Relaxed structures: In7AlPAs7

One point defect at a time was put into In7AlPAs7: In-on-As antisite (site 7 of 7); In vacancy (site 4 of 7). The perfect cell has 32 atoms. Its lattice was held, and the atoms relaxed.

In7AlPAs7 (Pmm2), relaxed in PBEsol:
{"group": "Pmm2", "cell": {"a": 4.249, "b": 4.253, "c": 24.016}, "sites": [["Al", "1d", 0.5, 0.5, 0.4347], ["As", "1b", 0, 0.5, 0.1318], ["As", "1b", 0, 0.5, 0.3802], ["As", "1b", 0, 0.5, 0.6181], ["As", "1b", 0, 0.5, 0.875], ["As", "1c", 0.5, 0, 0.0034], ["As", "1c", 0.5, 0, 0.4891], ["As", "1c", 0.5, 0, 0.7465], ["In", "1a", 0, 0, 0.0677], ["In", "1a", 0, 0, 0.3156], ["In", "1a", 0, 0, 0.5539], ["In", "1a", 0, 0, 0.8108], ["In", "1d", 0.5, 0.5, 0.1959], ["In", "1d", 0.5, 0.5, 0.6823], ["In", "1d", 0.5, 0.5, 0.9393], ["P", "1c", 0.5, 0, 0.2557]]}

A neutral In-on-As antisite (site 7 of 7) in In7AlPAs7 (Pmm2), 32-atom cell, spin-polarized, relaxed in PBEsol:
32
Lattice="-4.2527 4.2486 0 4.2527 4.2486 0 0 -4.2486 -24.0156" pbc="T T T"
As 0 0 -23.958
As 0 4.249 -23.958
In -2.126 -0.039 -22.423
In 2.126 0.039 -22.423
As -2.126 2.124 -20.948
As 2.126 2.124 -20.864
In 0.026 -2.124 -19.389
In -0.026 2.124 -19.389
As 0 0 -17.872
As 0 4.249 -17.872
In -2.126 -0.013 -16.357
In 2.126 0.013 -16.357
As -2.126 2.124 -14.856
As 2.126 2.124 -14.826
In 0.012 -2.124 -13.327
In -0.012 2.124 -13.327
As 0 0 -11.797
As 0 4.249 -11.797
Al 2.126 4.235 -10.518
Al -2.126 4.262 -10.518
As -2.126 2.124 -9.27
As 2.126 2.124 -9.211
In -0.027 2.124 -7.714
In 0.027 6.373 -7.714
P 0 0 -6.291
P 0 4.249 -6.291
In 2.126 4.212 -4.867
In -2.126 4.285 -4.867
As 2.126 2.124 -3.18
In -2.126 2.124 -3.143
In 0.075 2.124 -1.471
In -0.075 6.373 -1.471

A neutral In vacancy (site 4 of 7) in In7AlPAs7 (Pmm2), 32-atom cell, relaxed in PBEsol:
31
Lattice="-4.2527 4.2486 0 4.2527 4.2486 0 0 -4.2486 -24.0156" pbc="T T T"
In -2.126 0 -22.463
In 2.126 0 -22.463
As -2.151 2.124 -20.877
As 2.151 2.124 -20.877
In 0 2.124 -19.328
In 0 -2.124 -19.232
As 0 0.044 -17.697
As 0 4.205 -17.697
In -2.126 0 -16.073
In 2.126 0 -16.073
As -2.459 2.124 -14.471
As 2.459 2.124 -14.471
In 0 2.124 -13.476
As 0 -0.13 -12.065
As 0 4.379 -12.065
Al -2.126 4.249 -10.734
Al 2.126 4.249 -10.734
As -2.094 2.124 -9.355
As 2.094 2.124 -9.355
In 0 6.373 -7.791
In 0 2.124 -7.734
P 0 -0.012 -6.277
P 0 4.261 -6.277
In -2.126 4.249 -4.797
In 2.126 4.249 -4.797
As -2.121 2.124 -3.21
As 2.121 2.124 -3.21
In 0 2.124 -1.618
In 0 6.373 -1.633
As 0 -0.006 -0.038
As 0 4.254 -0.038
